Relaxed structures: Be4B

One point defect at a time was put into Be4B: Be vacancy (11-fold site); B-on-Be antisite (11-fold site); B vacancy. The perfect cell has 40 atoms. Its lattice was held, and the atoms relaxed.

Be4B (P4/nmm), relaxed in r2SCAN (our DFT code):
{"group": "P4/nmm", "origin": 2, "cell": {"a": 3.344, "c": 7.024}, "sites": [["B", "2c", 0.25, 0.25, 0.1688], ["Be", "2a", 0.25, 0.75, 0], ["Be", "2c", 0.25, 0.25, 0.4806], ["Be", "4f", 0.25, 0.75, 0.3045]]}

Be4B (P4/nmm), relaxed in PBEsol (our DFT code):
{"group": "P4/nmm", "origin": 2, "cell": {"a": 3.332, "c": 7.003}, "sites": [["B", "2c", 0.25, 0.25, 0.1688], ["Be", "2a", 0.25, 0.75, 0], ["Be", "2c", 0.25, 0.25, 0.4808], ["Be", "4f", 0.25, 0.75, 0.3042]]}

Be4B (P4/nmm), relaxed in LDA (VASP):
{"group": "P4/nmm", "origin": 2, "cell": {"a": 3.305, "c": 6.936}, "sites": [["B", "2c", 0.25, 0.25, 0.1693], ["Be", "2a", 0.25, 0.75, 0], ["Be", "2c", 0.25, 0.25, 0.4803], ["Be", "4f", 0.25, 0.75, 0.3046]]}

Be4B (P4/nmm), relaxed in MS-B86bl (VASP):
{"group": "P4/nmm", "origin": 2, "cell": {"a": 3.366, "c": 7.093}, "sites": [["B", "2c", 0.25, 0.25, 0.1681], ["Be", "2a", 0.25, 0.75, 0], ["Be", "2c", 0.25, 0.25, 0.4813], ["Be", "4f", 0.25, 0.75, 0.3027]]}

A neutral Be vacancy (11-fold site) in Be4B (P4/nmm), 40-atom cell, relaxed in r2SCAN (our DFT code):
39
Lattice="0 6.6873 0 -6.6873 0 0 3.3436 3.3436 7.0241" pbc="T T T"
Be -5.029 1.625 0.014
Be -1.659 1.625 0.014
Be -5.029 5.062 0.014
Be -1.659 5.062 0.014
Be -3.344 6.687 0.049
Be 0 6.687 0.148
B -5.015 3.344 1.183
B -1.672 3.344 1.183
B -5.002 6.687 1.221
B -1.685 6.687 1.221
Be -4.988 1.676 2.114
Be -1.7 1.676 2.114
Be -3.344 3.344 2.131
Be 0 3.344 2.108
Be -4.988 5.012 2.114
Be -1.7 5.012 2.114
Be -3.344 6.687 2.181
Be -1.511 6.687 3.273
Be 1.511 6.687 3.273
Be -5.029 3.344 3.366
Be -1.658 3.344 3.366
Be -3.344 4.981 3.664
Be 0 5.012 3.653
Be -3.344 8.394 3.664
Be 0 8.363 3.653
Be -3.344 6.687 4.831
Be -3.344 3.344 4.945
Be 0 3.344 4.922
Be -1.662 5.045 4.884
Be 1.662 5.045 4.884
Be 0 6.687 4.895
Be -1.662 8.329 4.884
Be 1.662 8.329 4.884
B -3.344 5.027 5.812
B 0 5.007 5.841
B -3.344 8.348 5.812
B 0 8.368 5.841
Be -3.344 6.687 6.996
Be 0 6.687 7.019

A neutral Be vacancy (11-fold site) in Be4B (P4/nmm), 40-atom cell, relaxed in PBEsol (our DFT code):
39
Lattice="0 6.6649 0 -6.6649 0 0 3.3325 3.3325 7.0034" pbc="T T T"
Be -5.012 1.622 0.014
Be -1.652 1.622 0.014
Be -5.012 5.043 0.014
Be -1.652 5.043 0.014
Be -3.332 6.665 0.046
Be 0 6.665 0.137
B -4.998 3.332 1.178
B -1.667 3.332 1.178
B -4.99 6.665 1.222
B -1.675 6.665 1.222
Be -4.971 1.672 2.108
Be -1.694 1.672 2.108
Be -3.332 3.332 2.123
Be 0 3.332 2.1
Be -4.971 4.993 2.108
Be -1.694 4.993 2.108
Be -3.332 6.665 2.178
Be -1.501 6.665 3.264
Be 1.501 6.665 3.264
Be -5.011 3.332 3.359
Be -1.654 3.332 3.359
Be 0 4.997 3.635
Be 0 8.333 3.635
Be -3.332 4.962 3.652
Be -3.332 8.368 3.652
Be -3.332 6.665 4.818
Be -3.332 3.332 4.931
Be 0 3.332 4.906
Be -1.655 5.027 4.871
Be 1.655 5.027 4.871
Be 0 6.665 4.883
Be -1.655 8.302 4.871
Be 1.655 8.302 4.871
B -3.332 5.01 5.795
B 0 4.989 5.827
B -3.332 8.32 5.795
B 0 8.34 5.827
Be -3.332 6.665 6.976
Be 0 6.665 6.999

A neutral Be vacancy (11-fold site) in Be4B (P4/nmm), 40-atom cell, relaxed in LDA (VASP):
39
Lattice="0 6.6092 0 -6.6092 0 0 3.3046 3.3046 6.9364" pbc="T T T"
Be -4.971 1.609 0.015
Be -1.638 1.609 0.015
Be -4.971 5 0.015
Be -1.638 5 0.015
Be -3.305 6.609 0.043
Be 0 6.609 0.13
B -4.956 3.305 1.171
B -1.653 3.305 1.171
B -4.947 6.609 1.211
B -1.662 6.609 1.211
Be -4.928 1.657 2.091
Be -1.681 1.657 2.091
Be -3.305 3.305 2.106
Be 0 3.305 2.084
Be -4.928 4.952 2.091
Be -1.681 4.952 2.091
Be -3.305 6.609 2.16
Be -1.491 6.609 3.232
Be 1.491 6.609 3.232
Be -4.969 3.305 3.322
Be -1.64 3.305 3.322
Be -3.305 4.922 3.622
Be 0 4.957 3.605
Be -3.305 8.296 3.622
Be 0 8.261 3.605
Be -1.641 4.984 4.821
Be 1.641 4.984 4.821
Be -3.305 6.609 4.771
Be 0 6.609 4.835
Be -1.641 8.234 4.821
Be 1.641 8.234 4.821
Be -3.305 3.305 4.878
Be 0 3.305 4.854
B -3.305 4.967 5.736
B -3.305 8.251 5.736
B 0 4.948 5.767
B 0 8.271 5.767
Be -3.305 6.609 6.911
Be 0 6.609 6.933

A neutral Be vacancy (11-fold site) in Be4B (P4/nmm), 40-atom cell, relaxed in MS-B86bl (VASP):
39
Lattice="0 6.7326 0 -6.7326 0 0 3.3663 3.3663 7.0927" pbc="T T T"
Be -5.064 1.636 0.014
Be -1.668 1.636 0.014
Be -5.064 5.097 0.014
Be -1.668 5.097 0.014
Be -3.366 6.733 0.06
Be 0 6.733 0.165
B -5.05 3.366 1.183
B -1.683 3.366 1.183
B -5.042 6.733 1.238
B -1.69 6.733 1.238
Be -5.03 1.69 2.123
Be -1.703 1.69 2.123
Be -3.366 3.366 2.135
Be 0 3.366 2.11
Be -5.03 5.043 2.123
Be -1.703 5.043 2.123
Be -3.366 6.733 2.205
Be -1.489 6.733 3.294
Be 1.489 6.733 3.294
Be -5.064 3.366 3.402
Be -1.669 3.366 3.402
Be -3.366 5.002 3.699
Be 0 5.04 3.681
Be 0 8.425 3.681
Be -3.366 8.464 3.699
Be -1.67 5.078 4.944
Be 1.67 5.078 4.944
Be -3.366 6.733 4.873
Be 0 6.733 4.948
Be -1.67 8.387 4.944
Be 1.67 8.387 4.944
Be -3.366 3.366 5.02
Be 0 3.366 4.991
B 0 5.039 5.908
B -3.366 5.065 5.865
B -3.366 8.4 5.865
B 0 8.426 5.908
Be -3.366 6.733 7.055
Be 0 6.733 7.084

A neutral B-on-Be antisite (11-fold site) in Be4B (P4/nmm), 40-atom cell, relaxed in r2SCAN (our DFT code):
40
Lattice="0 6.6873 0 -6.6873 0 0 3.3436 3.3436 7.0241" pbc="T T T"
Be -3.344 3.344 0.035
Be 0 6.687 0.004
B -5.02 3.344 1.184
B -1.667 3.344 1.184
B -5.087 6.687 1.215
B -1.601 6.687 1.215
Be -5.001 1.685 2.139
Be -1.686 1.685 2.139
Be 0 3.344 2.141
Be -5.001 5.003 2.139
Be -1.686 5.003 2.139
B 0 6.687 2.098
Be -3.344 3.344 2.164
Be -3.344 6.687 2.196
Be -5.028 3.344 3.383
Be -1.659 3.344 3.383
Be -1.599 6.687 3.367
Be 1.599 6.687 3.367
Be -3.344 5.013 3.637
Be 0 5.061 3.597
Be 0 8.314 3.597
Be -3.344 8.362 3.637
Be -3.344 3.344 4.872
Be 0 3.344 4.859
Be -1.656 5.013 4.876
Be 1.656 5.013 4.876
Be -3.344 6.687 4.876
Be -1.656 8.361 4.876
Be 1.656 8.361 4.876
Be 0 6.687 4.951
B -3.344 5.018 5.833
B -3.344 8.357 5.833
B 0 5.005 5.876
B 0 8.37 5.876
Be 0 3.344 7.006
Be -1.673 5.029 7.017
Be 1.673 5.029 7.017
Be -3.344 6.687 7.019
Be -1.673 8.345 7.017
Be 1.673 8.345 7.017

A neutral B-on-Be antisite (11-fold site) in Be4B (P4/nmm), 40-atom cell, relaxed in PBEsol (our DFT code):
40
Lattice="0 6.6649 0 -6.6649 0 0 3.3325 3.3325 7.0034" pbc="T T T"
Be -3.332 3.332 0.033
Be 0 6.665 0.003
B -5.003 3.332 1.181
B -1.662 3.332 1.181
B -5.069 6.665 1.211
B -1.596 6.665 1.211
Be -4.985 1.679 2.131
Be -1.679 1.679 2.131
Be 0 3.332 2.132
Be -4.985 4.986 2.131
Be -1.679 4.986 2.131
B 0 6.665 2.092
Be -3.332 3.332 2.154
Be -3.332 6.665 2.183
Be -5.011 3.332 3.374
Be -1.654 3.332 3.374
Be -1.596 6.665 3.358
Be 1.596 6.665 3.358
Be -3.332 4.996 3.625
Be 0 5.043 3.584
Be -3.332 8.334 3.625
Be 0 8.287 3.584
Be 0 3.332 4.85
Be -3.332 3.332 4.861
Be -1.65 4.998 4.864
Be 1.65 4.998 4.864
Be -3.332 6.665 4.864
Be 0 6.665 4.937
Be -1.65 8.331 4.864
Be 1.65 8.331 4.864
B -3.332 5.001 5.815
B -3.332 8.329 5.815
B 0 4.988 5.858
B 0 8.341 5.858
Be 0 3.332 6.992
Be -1.668 5.011 6.997
Be 1.668 5.011 6.997
Be -3.332 6.665 6.999
Be -1.668 8.319 6.997
Be 1.668 8.319 6.997

A neutral B-on-Be antisite (11-fold site) in Be4B (P4/nmm), 40-atom cell, relaxed in LDA (VASP):
40
Lattice="0 6.6092 0 -6.6092 0 0 3.3046 3.3046 6.9364" pbc="T T T"
Be -3.305 3.305 0.032
Be 0 6.609 0.005
B -4.961 3.305 1.174
B -1.648 3.305 1.174
B -5.025 6.609 1.202
B -1.584 6.609 1.202
Be -4.945 1.664 2.114
Be -1.664 1.664 2.114
Be -3.305 3.305 2.135
Be 0 3.305 2.116
Be -4.945 4.945 2.114
Be -1.664 4.945 2.114
B 0 6.609 2.078
Be -3.305 6.609 2.162
Be -4.968 3.305 3.338
Be -1.641 3.305 3.338
Be -5.025 6.609 3.322
Be -1.585 6.609 3.322
Be -3.305 4.955 3.595
Be 0 5.001 3.555
Be 0 8.218 3.555
Be -3.305 8.264 3.595
Be -3.305 3.305 4.811
Be 0 3.305 4.799
Be -1.638 4.957 4.814
Be 1.638 4.957 4.814
Be -3.305 6.609 4.815
Be -1.638 8.262 4.814
Be 1.638 8.262 4.814
Be 0 6.609 4.885
B 0 4.947 5.796
B -3.305 4.959 5.756
B -3.305 8.26 5.756
B 0 8.271 5.796
Be 0 3.305 6.925
Be -1.654 4.969 6.93
Be 1.654 4.969 6.93
Be -3.305 6.609 6.933
Be -1.654 8.25 6.93
Be 1.654 8.25 6.93

A neutral B-on-Be antisite (11-fold site) in Be4B (P4/nmm), 40-atom cell, relaxed in MS-B86bl (VASP):
40
Lattice="0 6.7326 0 -6.7326 0 0 3.3663 3.3663 7.0927" pbc="T T T"
Be -3.366 3.366 0.039
B -5.054 3.366 1.189
B -1.679 3.366 1.189
B -5.123 6.733 1.223
B -1.609 6.733 1.223
Be -5.022 1.698 2.146
Be -1.71 1.698 2.146
Be 0 3.366 2.143
Be -5.022 5.035 2.146
Be -1.71 5.035 2.146
B 0 6.733 2.101
Be -3.366 3.366 2.18
Be -3.366 6.733 2.218
Be -5.069 3.366 3.421
Be -1.663 3.366 3.421
Be -1.599 6.733 3.405
Be 1.599 6.733 3.405
Be 0 5.094 3.618
Be 0 8.371 3.618
Be -3.366 5.046 3.67
Be -3.366 8.419 3.67
Be -3.366 3.366 4.929
Be 0 3.366 4.921
Be -1.661 5.051 4.935
Be 1.661 5.051 4.935
Be -3.366 6.733 4.936
Be -1.661 8.415 4.935
Be 1.661 8.415 4.935
Be 0 6.733 5.014
B 0 5.037 5.948
B -3.366 5.052 5.888
B -3.366 8.413 5.888
B 0 8.429 5.948
Be -3.366 3.366 7.091
Be 0 3.366 7.079
Be -1.684 5.06 7.086
Be 1.684 5.06 7.086
Be -3.366 6.733 7.085
Be -1.684 8.405 7.086
Be 1.684 8.405 7.086

A neutral B vacancy in Be4B (P4/nmm), 40-atom cell, relaxed in r2SCAN (our DFT code):
{"group": "I4mm", "cell": {"a": 6.687, "c": 14.048}, "sites": [["B", "2a", 0, 0, 0.587], ["B", "4b", 0, 0.5, 0.0865], ["B", "8c", 0.2481, 0.2481, 0.9178], ["Be", "2a", 0, 0, 0.2467], ["Be", "2a", 0, 0, 0.7394], ["Be", "4b", 0, 0.5, 0.24], ["Be", "8c", 0.2426, 0.2426, 0.2566], ["Be", "8d", 0, 0.2415, 0.1518], ["Be", "8d", 0, 0.2452, 0.5024], ["Be", "8d", 0, 0.2474, 0.844], ["Be", "8d", 0, 0.2512, 0.6541], ["Be", "8d", 0, 0.2547, 0.3513], ["Be", "8d", 0, 0.2677, 0.9944]]}

A neutral B vacancy in Be4B (P4/nmm), 40-atom cell, relaxed in PBEsol (our DFT code):
{"group": "I4mm", "cell": {"a": 6.665, "c": 14.007}, "sites": [["B", "2a", 0, 0, 0.5869], ["B", "4b", 0, 0.5, 0.0866], ["B", "8c", 0.2482, 0.2482, 0.9178], ["Be", "2a", 0, 0, 0.2467], ["Be", "2a", 0, 0, 0.7395], ["Be", "4b", 0, 0.5, 0.2398], ["Be", "8c", 0.2428, 0.2428, 0.2566], ["Be", "8d", 0, 0.2411, 0.1514], ["Be", "8d", 0, 0.2455, 0.5023], ["Be", "8d", 0, 0.2477, 0.8444], ["Be", "8d", 0, 0.251, 0.6538], ["Be", "8d", 0, 0.2541, 0.3514], ["Be", "8d", 0, 0.2663, 0.9948]]}

A neutral B vacancy in Be4B (P4/nmm), 40-atom cell, relaxed in LDA (VASP):
{"group": "I4mm", "cell": {"a": 6.609, "c": 13.873}, "sites": [["B", "2a", 0, 0, 0.5873], ["B", "4b", 0, 0.5, 0.0869], ["B", "8c", 0.2482, 0.2482, 0.9174], ["Be", "2a", 0, 0, 0.2466], ["Be", "2a", 0, 0, 0.7393], ["Be", "4b", 0, 0.5, 0.2396], ["Be", "8c", 0.2426, 0.2426, 0.2569], ["Be", "8d", 0, 0.2414, 0.1517], ["Be", "8d", 0, 0.2451, 0.5024], ["Be", "8d", 0, 0.2476, 0.8441], ["Be", "8d", 0, 0.2509, 0.6541], ["Be", "8d", 0, 0.2553, 0.3513], ["Be", "8d", 0, 0.2675, 0.9945]]}

A neutral B vacancy in Be4B (P4/nmm), 40-atom cell, relaxed in MS-B86bl (VASP):
{"group": "I4mm", "cell": {"a": 6.733, "c": 14.185}, "sites": [["B", "2a", 0, 0, 0.5871], ["B", "4b", 0, 0.5, 0.0865], ["B", "8c", 0.2481, 0.2481, 0.9183], ["Be", "2a", 0, 0, 0.2458], ["Be", "2a", 0, 0, 0.7397], ["Be", "4b", 0, 0.5, 0.2403], ["Be", "8c", 0.2419, 0.2419, 0.2559], ["Be", "8d", 0, 0.2404, 0.1509], ["Be", "8d", 0, 0.2456, 0.5026], ["Be", "8d", 0, 0.2474, 0.8446], ["Be", "8d", 0, 0.2512, 0.6533], ["Be", "8d", 0, 0.2544, 0.3524], ["Be", "8d", 0, 0.266, 0.9944]]}
